Relaxed structures: Y4InSe3

Films of Y4InSe3 with (100) faces were cut to different thicknesses. Each has the bulk's composition, and bare surfaces. Indices refer to the conventional cell of the ordered crystal (I4/mmm). The in-plane lattice was held at the bulk's, and all atoms relaxed.

Y4InSe3 (I4/mmm), relaxed in r2SCAN+rVV10:
{"group": "I4/mmm", "cell": {"a": 5.867, "c": 11.736}, "sites": [["In", "2a", 0, 0, 0], ["Se", "2b", 0, 0, 0.5], ["Se", "4d", 0, 0.5, 0.25], ["Y", "4c", 0, 0.5, 0], ["Y", "4e", 0, 0, 0.253]]}

The (100) surface of Y4InSe3 (I4/mmm), 5.8 Å film, relaxed in r2SCAN:
16
Lattice="5.8914 0 0 0 11.7871 0 0 0 15.9063" pbc="T T F"
In 2.946 5.894 6.016
Se 2.946 0 6.398
Se 0 2.886 6.366
Se 0 8.901 6.366
Y 0 5.894 6.565
Y 2.946 2.92 6.678
Y 2.946 8.867 6.678
Y 0 0 6.857
Y 2.946 5.894 9.05
Y 0 2.974 9.229
Y 0 8.814 9.229
Y 2.946 0 9.341
Se 2.946 3.008 9.54
Se 0 5.894 9.508
Se 2.946 8.779 9.54
In 0 0 9.89

The (100) surface of Y4InSe3 (I4/mmm), 5.8 Å film, relaxed in PBEsol:
16
Lattice="5.8123 0 0 0 11.6087 0 0 0 15.9063" pbc="T T F"
In 2.906 5.804 6.055
Se 2.906 0 6.382
Se 0 2.863 6.352
Se 0 8.746 6.352
Y 0 5.804 6.617
Y 2.906 2.848 6.717
Y 2.906 8.761 6.717
Y 0 0 6.834
Y 2.906 5.804 9.072
Y 0 2.956 9.189
Y 0 8.652 9.189
Y 2.906 0 9.29
Se 0 5.804 9.525
Se 2.906 2.941 9.555
Se 2.906 8.667 9.555
In 0 0 9.851

The (100) surface of Y4InSe3 (I4/mmm), 5.8 Å film, relaxed in r2SCAN+rVV10:
16
Lattice="5.8671 0 0 0 11.736 0 0 0 15.9063" pbc="T T F"
In 2.934 5.868 6.023
Se 2.934 0 6.397
Se 0 2.876 6.365
Se 0 8.86 6.365
Y 0 5.868 6.568
Y 2.934 2.902 6.682
Y 2.934 8.834 6.682
Y 0 0 6.854
Y 2.934 5.868 9.052
Y 0 2.966 9.225
Y 0 8.77 9.225
Y 2.934 0 9.338
Se 2.934 2.992 9.541
Se 0 5.868 9.509
Se 2.934 8.744 9.541
In 0 0 9.883

The (100) surface of Y4InSe3 (I4/mmm), 8.7 Å film, relaxed in r2SCAN:
24
Lattice="5.8914 0 0 0 11.7871 0 0 0 18.8126" pbc="T T F"
In 2.946 5.894 6.232
Se 2.946 0 6.286
Se 0 2.917 6.408
Se 0 8.87 6.408
Y 0 0 6.548
Y 2.946 2.898 6.641
Y 0 5.894 6.555
Y 2.946 8.889 6.641
In 0 0 9.406
Y 2.946 0 9.406
Y 0 2.941 9.406
Se 2.946 2.953 9.406
Se 0 5.894 9.406
Y 2.946 5.894 9.406
Y 0 8.846 9.406
Se 2.946 8.834 9.406
Y 2.946 2.898 12.172
Y 2.946 8.889 12.172
Y 0 0 12.265
Y 0 5.894 12.257
Se 0 2.917 12.404
Se 0 8.87 12.404
Se 2.946 0 12.526
In 2.946 5.894 12.581

The (100) surface of Y4InSe3 (I4/mmm), 8.7 Å film, relaxed in PBEsol:
24
Lattice="5.8123 0 0 0 11.6087 0 0 0 18.8126" pbc="T T F"
Se 2.906 0 6.335
In 2.906 5.804 6.266
Se 0 2.888 6.429
Se 0 8.721 6.429
Y 0 0 6.562
Y 0 5.804 6.608
Y 2.906 2.825 6.686
Y 2.906 8.783 6.686
In 0 0 9.406
Y 2.906 0 9.406
Y 0 2.923 9.406
Se 2.906 2.907 9.406
Se 0 5.804 9.406
Y 2.906 5.804 9.406
Y 0 8.686 9.406
Se 2.906 8.702 9.406
Y 2.906 2.825 12.127
Y 2.906 8.783 12.127
Y 0 5.804 12.205
Y 0 0 12.25
Se 0 2.888 12.384
Se 0 8.721 12.384
Se 2.906 0 12.478
In 2.906 5.804 12.547

The (100) surface of Y4InSe3 (I4/mmm), 8.7 Å film, relaxed in r2SCAN+rVV10:
24
Lattice="5.8671 0 0 0 11.736 0 0 0 18.8126" pbc="T T F"
In 2.934 5.868 6.243
Se 2.934 0 6.298
Se 0 2.907 6.416
Se 0 8.829 6.416
Y 0 0 6.552
Y 2.934 2.881 6.648
Y 0 5.868 6.564
Y 2.934 8.855 6.648
In 0 0 9.406
Y 2.934 0 9.406
Y 0 2.933 9.406
Se 2.934 2.941 9.406
Se 0 5.868 9.406
Y 2.934 5.868 9.406
Y 0 8.803 9.406
Se 2.934 8.795 9.406
Y 2.934 2.881 12.165
Y 0 5.868 12.249
Y 2.934 8.855 12.165
Y 0 0 12.261
Se 0 2.907 12.397
Se 0 8.829 12.397
Se 2.934 0 12.514
In 2.934 5.868 12.57

The (100) surface of Y4InSe3 (I4/mmm), 11.6 Å film, relaxed in r2SCAN:
32
Lattice="5.8914 0 0 0 11.7871 0 0 0 21.719" pbc="T T F"
In 2.946 5.894 6.108
Se 2.946 0 6.306
Se 0 2.901 6.403
Se 0 8.886 6.403
Y 0 5.894 6.528
Y 0 0 6.623
Y 2.946 2.904 6.655
Y 2.946 8.883 6.655
Y 2.946 5.894 9.236
Y 2.946 0 9.403
Y 0 2.967 9.386
Se 2.946 2.961 9.442
Se 0 5.894 9.372
Y 0 8.82 9.386
Se 2.946 8.827 9.442
In 0 0 9.502
In 2.946 5.894 12.217
Se 2.946 0 12.347
Se 0 2.933 12.277
Y 2.946 2.927 12.333
Y 0 5.894 12.316
Se 0 8.854 12.277
Y 2.946 8.86 12.333
Y 0 0 12.483
Y 0 2.989 15.064
Y 2.946 5.894 15.096
Y 0 8.798 15.064
Y 2.946 0 15.191
Se 2.946 2.993 15.316
Se 2.946 8.795 15.316
Se 0 5.894 15.413
In 0 0 15.611

The (100) surface of Y4InSe3 (I4/mmm), 11.6 Å film, relaxed in PBEsol:
32
Lattice="5.8123 0 0 0 11.6087 0 0 0 21.719" pbc="T T F"
In 2.906 5.804 6.169
Se 2.906 0 6.351
Se 0 2.875 6.437
Se 0 8.734 6.437
Y 0 0 6.646
Y 0 5.804 6.614
Y 2.906 2.826 6.732
Y 2.906 8.783 6.732
Y 2.906 5.804 9.26
Y 2.906 0 9.407
Y 0 2.953 9.396
Se 0 5.804 9.418
Y 0 8.656 9.396
In 0 0 9.512
Se 2.906 2.916 9.479
Se 2.906 8.693 9.479
Se 0 2.888 12.24
In 2.906 5.804 12.206
Se 0 8.72 12.24
Se 2.906 0 12.301
Y 2.906 2.851 12.323
Y 0 5.804 12.312
Y 2.906 8.757 12.323
Y 0 0 12.459
Y 0 2.978 14.987
Y 0 8.63 14.987
Y 2.906 0 15.104
Y 2.906 5.804 15.073
Se 2.906 2.93 15.282
Se 2.906 8.679 15.282
Se 0 5.804 15.368
In 0 0 15.55

The (100) surface of Y4InSe3 (I4/mmm), 11.6 Å film, relaxed in r2SCAN+rVV10:
32
Lattice="5.8671 0 0 0 11.736 0 0 0 21.719" pbc="T T F"
In 2.934 5.868 6.126
Se 2.934 0 6.317
Se 0 2.892 6.414
Se 0 8.844 6.414
Y 0 5.868 6.542
Y 0 0 6.629
Y 2.934 2.886 6.668
Y 2.934 8.85 6.668
Y 2.934 5.868 9.242
Y 2.934 0 9.407
Se 2.934 2.948 9.449
Y 0 2.959 9.39
Se 0 5.868 9.381
Y 0 8.777 9.39
Se 2.934 8.788 9.449
In 0 0 9.504
In 2.934 5.868 12.215
Se 2.934 0 12.338
Se 0 2.92 12.27
Y 2.934 2.909 12.329
Y 0 5.868 12.312
Se 0 8.816 12.27
Y 2.934 8.827 12.329
Y 0 0 12.477
Y 0 2.982 15.051
Y 2.934 5.868 15.09
Y 0 8.755 15.051
Y 2.934 0 15.177
Se 2.934 2.976 15.305
Se 2.934 8.76 15.305
Se 0 5.868 15.402
In 0 0 15.593

The (100) surface of Y4InSe3 (I4/mmm), 14.5 Å film, relaxed in r2SCAN:
40
Lattice="5.8914 0 0 0 11.7871 0 0 0 24.6253" pbc="T T F"
In 2.946 5.894 6.138
Se 2.946 0 6.253
Se 0 2.912 6.399
Se 0 8.875 6.399
Y 0 0 6.525
Y 0 5.894 6.523
Y 2.946 2.909 6.633
Y 2.946 8.878 6.633
Y 2.946 5.894 9.295
In 0 0 9.378
Y 2.946 0 9.386
Y 0 2.964 9.4
Se 2.946 2.955 9.421
Se 0 5.894 9.365
Y 0 8.823 9.4
Se 2.946 8.832 9.421
Y 0 0 12.313
Se 2.946 0 12.313
Se 0 2.941 12.313
Y 2.946 2.911 12.313
Y 0 5.894 12.313
In 2.946 5.894 12.313
Se 0 8.846 12.313
Y 2.946 8.876 12.313
In 0 0 15.248
Y 2.946 0 15.239
Y 0 2.964 15.226
Se 2.946 2.955 15.204
Y 0 8.823 15.226
Se 2.946 8.832 15.204
Se 0 5.894 15.26
Y 2.946 5.894 15.33
Y 2.946 2.909 17.992
Y 2.946 8.878 17.992
Y 0 0 18.1
Y 0 5.894 18.102
Se 0 2.912 18.226
Se 0 8.875 18.226
Se 2.946 0 18.373
In 2.946 5.894 18.488

The (100) surface of Y4InSe3 (I4/mmm), 14.5 Å film, relaxed in PBEsol:
40
Lattice="5.8123 0 0 0 11.6087 0 0 0 24.6253" pbc="T T F"
In 2.906 5.804 6.208
Se 2.906 0 6.331
Se 0 2.885 6.455
Se 0 8.724 6.455
Y 0 0 6.57
Y 0 5.804 6.623
Y 2.906 2.83 6.722
Y 2.906 8.779 6.722
Y 2.906 5.804 9.329
In 0 0 9.407
Y 2.906 0 9.417
Y 0 2.951 9.433
Se 0 5.804 9.421
Y 0 8.658 9.433
Se 2.906 2.909 9.472
Se 2.906 8.699 9.472
Y 0 0 12.313
Se 2.906 0 12.313
Y 2.906 2.831 12.313
Se 0 2.899 12.313
Y 0 5.804 12.313
In 2.906 5.804 12.313
Se 0 8.71 12.313
Y 2.906 8.777 12.313
In 0 0 15.218
Y 2.906 0 15.208
Se 2.906 2.909 15.154
Y 0 2.951 15.193
Se 0 5.804 15.204
Y 0 8.658 15.193
Se 2.906 8.699 15.154
Y 2.906 5.804 15.297
Y 2.906 2.83 17.904
Y 2.906 8.779 17.904
Y 0 5.804 18.003
Y 0 0 18.056
Se 0 2.885 18.171
Se 0 8.724 18.171
Se 2.906 0 18.294
In 2.906 5.804 18.417

The (100) surface of Y4InSe3 (I4/mmm), 14.5 Å film, relaxed in r2SCAN+rVV10:
40
Lattice="5.8671 0 0 0 11.736 0 0 0 24.6253" pbc="T T F"
In 2.934 5.868 6.16
Se 2.934 0 6.273
Se 0 2.903 6.418
Se 0 8.833 6.418
Y 0 0 6.537
Y 0 5.868 6.543
Y 2.934 2.891 6.652
Y 2.934 8.845 6.652
Y 2.934 5.868 9.306
In 0 0 9.385
Y 2.934 0 9.397
Se 2.934 2.942 9.434
Y 0 2.957 9.411
Se 0 5.868 9.378
Y 0 8.779 9.411
Se 2.934 8.794 9.434
Y 0 0 12.313
Se 2.934 0 12.313
Se 0 2.928 12.313
Y 2.934 2.894 12.313
Y 0 5.868 12.313
In 2.934 5.868 12.313
Se 0 8.808 12.313
Y 2.934 8.842 12.313
In 0 0 15.24
Y 2.934 0 15.228
Se 2.934 2.942 15.192
Y 0 2.957 15.214
Se 0 5.868 15.247
Y 0 8.779 15.214
Se 2.934 8.794 15.192
Y 2.934 5.868 15.32
Y 2.934 2.891 17.973
Y 2.934 8.845 17.973
Y 0 0 18.088
Y 0 5.868 18.082
Se 0 2.903 18.208
Se 0 8.833 18.208
Se 2.934 0 18.353
In 2.934 5.868 18.465
